Monoclinic In6AlAs2Sb5 from first principles

The starting structure is that of InSb (F-43m), with 2/7 of the Sb replaced by As and 1/7 of the In replaced by Al in one ordered arrangement.

Structure relaxed by r2SCAN in the program VASP. Also run on that structure: the hybrid HSE06 (VASP). Relaxed separately: PBEsol (GPAW) and the machine-learned potential SevenNet-0.

Computing times, on virtual CPUs of a shared Intel Xeon server
Method | k-points | One run
r2SCAN (VASP) | 8×8×3 | not given
r2SCAN (GPAW) | 8×8×3 | 44 min on 8 CPUs
PBEsol (GPAW) | 8×8×3 | 10 min on 8 CPUs
B1WC (VASP) | 4×4×2 | not given
HSE06 (VASP) | 4×4×2 | not given
SevenNet-0 | n/a | under 1 s on 1 CPU
One run is the wall time to compute the 14-atom cell from scratch, at fixed geometry with those k-points, plus any analysis of its bands, orbitals and charges, which differs between methods.

Spin-orbit coupling is left out of the properties listed below, though the crystal holds Sb.

The crystal is monoclinic (Cm). Its primitive cell in POSCAR format:
In6AlAs2Sb5
1.0
7.4315 -2.256 -0.0031
7.4315 2.256 -0.0031
-1.3566 0 13.4724
Al As In Sb
1 2 6 5
Direct
0.9934 0.9934 0.0131
0.8281 0.8281 0.0383
0.1046 0.1046 0.1637
0.2803 0.2803 0.1298
0.5757 0.5757 0.2654
0.8618 0.8618 0.4253
0.144 0.144 0.5685
0.4312 0.4312 0.7265
0.7159 0.7159 0.8717
0.3941 0.3941 0.3106
0.6779 0.6779 0.454
0.9641 0.9641 0.6119
0.2469 0.2469 0.7558
0.532 0.532 0.9154

Al has 2 As at 2.49 to 2.51 and 2 Sb at 2.71 Å.

Property | r2SCAN | HSE06 | PBEsol | SevenNet-0
Band gap (eV) | 0.16 | 0.39 | 0.00 | n/a
Formation energy (eV/atom) | −0.284 | n/a | −0.122 | −0.162
Volume per atom (Å³) | 32.27 | n/a | 31.54 | 33.39
Bulk modulus (GPa) | n/a | n/a | n/a | 40

The r2SCAN gap is so narrow that the bands may be crossed or inverted.

At 0 K, SevenNet-0 finds no imaginary vibration in a supercell of 56 atoms.